Relaxed structures: Cd3Zn2S4Te

In Cd3Zn2S4Te, one Cd atom in 9 (site 1 of 3) was replaced by Ag, In or Au. All runs used one cell of 30 atoms, in which the atoms and the lattice relaxed.

Cd3Zn2S4Te (C2), relaxed in r2SCAN:
{"group": "C2", "cell": {"a": 5.814, "b": 29.192, "c": 4.09, "beta": 134.7}, "sites": [["Cd", "2a", 0, 0.0079, 0], ["Cd", "2a", 0, 0.4056, 0], ["Cd", "2a", 0, 0.803, 0], ["S", "2b", 0, 0.1415, 0.5], ["S", "2b", 0, 0.3539, 0.5], ["S", "2b", 0, 0.5587, 0.5], ["S", "2b", 0, 0.9563, 0.5], ["Te", "2b", 0, 0.7385, 0.5], ["Zn", "2a", 0, 0.1842, 0], ["Zn", "2a", 0, 0.6003, 0]]}

Cd3Zn2S4Te (C2), relaxed in PBEsol:
{"group": "C2", "cell": {"a": 5.765, "b": 28.951, "c": 4.056, "beta": 134.7}, "sites": [["Cd", "2a", 0, 0.0077, 0], ["Cd", "2a", 0, 0.4056, 0], ["Cd", "2a", 0, 0.8032, 0], ["S", "2b", 0, 0.1416, 0.5], ["S", "2b", 0, 0.354, 0.5], ["S", "2b", 0, 0.5584, 0.5], ["S", "2b", 0, 0.9562, 0.5], ["Te", "2b", 0, 0.7388, 0.5], ["Zn", "2a", 0, 0.1844, 0], ["Zn", "2a", 0, 0.6001, 0]]}

Cd3Zn2S4Te (started in C2), relaxed in HSE06:
{"group": "Imm2", "cell": {"a": 4.106, "b": 4.144, "c": 29.273}, "sites": [["Cd", "2a", 0, 0, 0.0073], ["Cd", "2a", 0, 0, 0.4055], ["Cd", "2a", 0, 0, 0.8033], ["S", "2b", 0, 0.5, 0.0579], ["S", "2b", 0, 0.5, 0.456], ["S", "2b", 0, 0.5, 0.6418], ["S", "2b", 0, 0.5, 0.8541], ["Te", "2b", 0, 0.5, 0.2393], ["Zn", "2a", 0, 0, 0.1848], ["Zn", "2a", 0, 0, 0.6]]}

Ag substituting for Cd (site 1 of 3) in Cd3Zn2S4Te (C2), 1 in 9, spin-polarized, relaxed in r2SCAN:
30
Lattice="-3.9697 -4.1309 0 7.9397 -4.1314 0 -1.9848 -2.0655 14.8985" pbc="T T T"
S -1.985 -4.131 1.306
S 1.989 -4.122 1.328
S 5.951 -4.14 1.328
Cd 1.985 -6.197 2.814
Cd 5.932 -6.213 2.81
Cd 2.008 -2.049 2.81
S 0.005 -6.195 4.371
S 3.965 -6.199 4.371
S 0 -2.066 4.375
Cd 3.893 -8.24 5.802
Cd 0.078 -4.153 5.802
Ag 3.97 -4.131 5.808
Te 1.899 -8.259 7.809
Te -1.985 -4.131 7.774
Te 2.071 -4.135 7.809
Zn -1.98 -6.194 9.397
Zn 1.985 -6.197 9.415
Zn 5.951 -6.199 9.397
S -3.97 -6.196 10.677
S -0.003 -6.187 10.694
S 3.973 -6.207 10.694
Zn 0 -8.262 11.91
Zn -3.971 -4.138 11.913
Zn 0.002 -4.124 11.913
S 1.982 -8.263 13.169
S -1.985 -4.131 13.167
S 1.988 -4.13 13.169
Cd -1.973 -6.195 14.663
Cd 1.985 -6.197 14.665
Cd 5.943 -6.199 14.663

Ag substituting for Cd (site 1 of 3) in Cd3Zn2S4Te (C2), 1 in 9, spin-polarized, relaxed in PBEsol:
30
Lattice="-3.9337 -4.0971 0 7.8679 -4.0976 0 -1.9669 -2.0485 14.7665" pbc="T T T"
S -1.967 -4.097 1.302
S 1.971 -4.089 1.326
S 5.897 -4.106 1.326
Cd 5.875 -6.163 2.788
Cd 1.967 -6.146 2.792
Cd 1.993 -2.032 2.788
S 0.007 -6.153 4.342
S 3.927 -6.139 4.342
S 0 -2.049 4.335
Cd 3.856 -8.175 5.75
Cd 0.079 -4.117 5.75
Ag 3.934 -4.097 5.733
Te 1.866 -8.191 7.722
Te -1.967 -4.097 7.695
Te 2.068 -4.101 7.722
Zn -1.962 -6.146 9.305
Zn 1.967 -6.146 9.32
Zn 5.896 -6.145 9.305
S 3.936 -6.156 10.597
S -3.934 -6.146 10.579
S -0.002 -6.136 10.597
Zn 0 -8.195 11.804
Zn -3.935 -4.105 11.809
Zn 0.002 -4.089 11.809
S 1.964 -8.196 13.063
S -1.967 -4.097 13.061
S 1.97 -4.096 13.063
Cd -1.954 -6.144 14.54
Cd 1.967 -6.146 14.542
Cd 5.889 -6.148 14.54

In substituting for Cd (site 1 of 3) in Cd3Zn2S4Te (C2), 1 in 9, relaxed in r2SCAN (doubtful: the k-mesh, or the interpolation on it, may be too coarse):
30
Lattice="-4.0826 -4.1635 0 8.1653 -4.1637 0 -2.0413 -2.0818 14.6678" pbc="T T T"
S -2.041 -4.164 1.248
S 2.051 -4.15 1.277
S 6.114 -4.177 1.277
Cd 2.041 -6.245 2.718
Cd -2.031 -2.104 2.736
Cd 2.031 -2.06 2.736
S 4.08 -6.351 4.257
S 0.003 -6.139 4.257
S 0 -2.082 4.272
In 4.083 -4.164 5.694
Cd -4.083 -4.218 5.795
Cd 0.001 -4.109 5.795
Te 2.04 -8.328 7.713
Te -2.041 -4.164 7.695
Te 2.042 -4.163 7.713
Zn -2.036 -6.232 9.293
Zn 2.041 -6.245 9.305
Zn -2.047 -2.095 9.293
S -4.083 -6.245 10.535
S -0.001 -6.245 10.54
S 4.084 -6.246 10.54
Zn 0 -8.327 11.736
Zn -4.085 -4.168 11.738
Zn 0.003 -4.159 11.738
S -2.041 -4.164 12.949
S 2.038 -8.328 12.951
S 2.045 -4.163 12.951
Cd -2.029 -6.245 14.423
Cd 2.041 -6.245 14.419
Cd 6.112 -6.246 14.423

In substituting for Cd (site 1 of 3) in Cd3Zn2S4Te (C2), 1 in 9, relaxed in PBEsol (doubtful: the k-mesh, or the interpolation on it, may be too coarse):
30
Lattice="-4.0477 -4.1287 0 8.0965 -4.1298 0 -2.0239 -2.0644 14.5527" pbc="T T T"
S -2.024 -4.129 1.246
S 2.033 -4.117 1.27
S 6.063 -4.142 1.27
Cd 2.025 -6.194 2.697
Cd -2.015 -2.083 2.714
Cd 2.015 -2.046 2.714
S 4.046 -6.29 4.224
S 0.003 -6.098 4.224
S 0 -2.065 4.235
Cd -4.047 -4.18 5.736
Cd 0 -4.077 5.736
In 4.048 -4.129 5.656
Te 2.032 -8.26 7.645
Te -2.024 -4.129 7.623
Te 2.017 -4.127 7.645
Zn -2.018 -6.176 9.216
Zn 2.025 -6.194 9.229
Zn -2.029 -2.081 9.216
S -4.048 -6.193 10.45
S -0.001 -6.193 10.455
S 4.05 -6.195 10.455
Zn 0.001 -8.258 11.648
Zn -4.05 -4.133 11.649
Zn 0.003 -4.125 11.649
S 2.021 -8.259 12.858
S -2.024 -4.129 12.856
S 2.028 -4.128 12.858
Cd -2.013 -6.192 14.317
Cd 2.025 -6.194 14.312
Cd 6.062 -6.195 14.317

In substituting for Cd (site 1 of 3) in Cd3Zn2S4Te (C2), 1 in 9, relaxed in HSE06:
30
Lattice="-4.1048 -4.1728 0 8.2092 -4.1725 0 -2.0524 -2.0864 14.7046" pbc="T T T"
S -2.052 -4.173 1.267
S 2.057 -4.164 1.285
S 6.152 -4.182 1.285
Cd 2.052 -6.259 2.734
Cd -2.043 -2.1 2.748
Cd 2.043 -2.072 2.748
S 4.103 -6.322 4.276
S 0.001 -6.196 4.276
S 0 -2.086 4.277
In 4.105 -4.173 5.735
Cd -4.096 -4.215 5.781
Cd -0.009 -4.13 5.781
Te 2.064 -8.344 7.701
Te -2.052 -4.173 7.685
Te 2.04 -4.174 7.701
Zn 2.052 -6.259 9.322
Zn -2.047 -6.245 9.3
Zn -2.058 -2.1 9.3
S -4.105 -6.259 10.548
S -0.003 -6.259 10.555
S 4.108 -6.259 10.555
Zn 0 -8.345 11.777
Zn -4.107 -4.178 11.775
Zn 0.002 -4.168 11.775
S 2.05 -8.345 13.003
S -2.052 -4.173 13
S 2.054 -4.173 13.003
Cd -2.046 -6.259 14.477
Cd 2.052 -6.259 14.477
Cd 6.15 -6.259 14.477

Au substituting for Cd (site 1 of 3) in Cd3Zn2S4Te (C2), 1 in 9, spin-polarized, relaxed in r2SCAN:
30
Lattice="-3.9854 -4.125 0 7.9697 -4.124 0 -1.9927 -2.0625 14.8451" pbc="T T T"
S -1.993 -4.125 1.314
S 1.993 -4.125 1.32
S 5.976 -4.123 1.32
Cd 1.992 -6.187 2.822
Cd 5.948 -6.188 2.806
Cd 2.021 -2.061 2.806
S 0 -2.062 4.35
S 0.004 -6.236 4.375
S 3.979 -6.138 4.375
Cd 3.923 -8.214 5.769
Cd 0.061 -4.16 5.769
Au 3.985 -4.124 5.888
Te -1.993 -4.125 7.734
Te 1.933 -8.246 7.76
Te 2.051 -4.127 7.76
Zn -1.988 -6.182 9.353
Zn 1.992 -6.187 9.368
Zn -1.998 -2.067 9.353
S -3.986 -6.187 10.63
S -0.003 -6.179 10.645
S 3.987 -6.195 10.645
Zn -0.001 -8.249 11.863
Zn -3.986 -4.131 11.865
Zn 0.001 -4.119 11.865
S 1.991 -8.251 13.116
S -1.993 -4.125 13.115
S 1.993 -4.123 13.116
Cd -1.988 -6.185 14.614
Cd 1.992 -6.187 14.614
Cd 5.972 -6.189 14.614

Au substituting for Cd (site 1 of 3) in Cd3Zn2S4Te (C2), 1 in 9, spin-polarized, relaxed in PBEsol:
30
Lattice="-3.947 -4.094 0 7.8927 -4.0929 0 -1.9735 -2.047 14.7198" pbc="T T T"
S -1.974 -4.094 1.308
S 1.975 -4.093 1.319
S 5.917 -4.094 1.319
Cd 1.973 -6.14 2.797
Cd 5.889 -6.145 2.783
Cd 2.003 -2.041 2.783
S 0.006 -6.183 4.345
S 3.94 -6.098 4.345
S 0 -2.047 4.311
Cd 3.882 -8.162 5.722
Cd 0.063 -4.118 5.722
Au 3.946 -4.093 5.777
Te 1.896 -8.183 7.681
Te -1.974 -4.094 7.665
Te 2.049 -4.097 7.681
Zn -1.968 -6.142 9.269
Zn 1.973 -6.14 9.282
Zn 5.914 -6.139 9.269
S -3.947 -6.141 10.54
S -0.002 -6.132 10.556
S 3.947 -6.149 10.556
Zn -0.001 -8.187 11.765
Zn -3.948 -4.101 11.768
Zn 0.001 -4.087 11.768
S 1.971 -8.189 13.019
S -1.974 -4.094 13.017
S 1.974 -4.091 13.019
Cd -1.967 -6.138 14.497
Cd 1.973 -6.14 14.496
Cd 5.912 -6.143 14.497
